Relaxed structures: Nb6FeSn

In Nb6FeSn, one Fe atom in 4 was replaced by Al, Co or Zn. All runs used one cell of 32 atoms, in which the atoms and the lattice relaxed.

Nb6FeSn (Pm-3), relaxed in PBEsol:
{"group": "Pm-3", "cell": {"a": 5.141}, "sites": [["Fe", "1a", 0, 0, 0], ["Nb", "6f", 0, 0.5, 0.239], ["Sn", "1b", 0.5, 0.5, 0.5]]}

Al substituting for Fe in Nb6FeSn (Pm-3), 1 in 4, spin-polarized, relaxed in PBEsol:
{"group": "Im-3", "cell": {"a": 10.315}, "sites": [["Al", "2a", 0, 0, 0], ["Fe", "6b", 0, 0, 0.5], ["Nb", "24g", 0, 0.2526, 0.3808], ["Nb", "24g", 0, 0.2542, 0.1212], ["Sn", "8c", 0.25, 0.25, 0.25]]}

Al substituting for Fe in Nb6FeSn (Pm-3), 1 in 4, spin-polarized, relaxed in r2SCAN (doubtful):
{"group": "Im-3", "cell": {"a": 10.437}, "sites": [["Al", "2a", 0, 0, 0], ["Fe", "6b", 0, 0, 0.5], ["Nb", "24g", 0, 0.2509, 0.3805], ["Nb", "24g", 0, 0.2513, 0.1216], ["Sn", "8c", 0.25, 0.25, 0.25]]}

Co substituting for Fe in Nb6FeSn (Pm-3), 1 in 4, spin-polarized, relaxed in PBEsol:
{"group": "Im-3", "cell": {"a": 10.287}, "sites": [["Co", "2a", 0, 0, 0], ["Fe", "6b", 0, 0, 0.5], ["Nb", "24g", 0, 0.25, 0.3806], ["Nb", "24g", 0, 0.2505, 0.1193], ["Sn", "8c", 0.25, 0.25, 0.25]]}

Co substituting for Fe in Nb6FeSn (Pm-3), 1 in 4, spin-polarized, relaxed in r2SCAN (doubtful):
{"group": "Im-3", "cell": {"a": 10.409}, "sites": [["Co", "2a", 0, 0, 0], ["Fe", "6b", 0, 0, 0.5], ["Nb", "24g", 0, 0.2487, 0.1197], ["Nb", "24g", 0, 0.2497, 0.3801], ["Sn", "8c", 0.25, 0.25, 0.25]]}

Zn substituting for Fe in Nb6FeSn (Pm-3), 1 in 4, spin-polarized, relaxed in PBEsol:
{"group": "Im-3", "cell": {"a": 10.309}, "sites": [["Fe", "6b", 0, 0, 0.5], ["Nb", "24g", 0, 0.2526, 0.3805], ["Nb", "24g", 0, 0.2544, 0.1205], ["Sn", "8c", 0.25, 0.25, 0.25], ["Zn", "2a", 0, 0, 0]]}

Zn substituting for Fe in Nb6FeSn (Pm-3), 1 in 4, spin-polarized, relaxed in r2SCAN (doubtful):
{"group": "Im-3", "cell": {"a": 10.429}, "sites": [["Fe", "6b", 0, 0, 0.5], ["Nb", "24g", 0, 0.2511, 0.38], ["Nb", "24g", 0, 0.2518, 0.1208], ["Sn", "8c", 0.25, 0.25, 0.25], ["Zn", "2a", 0, 0, 0]]}
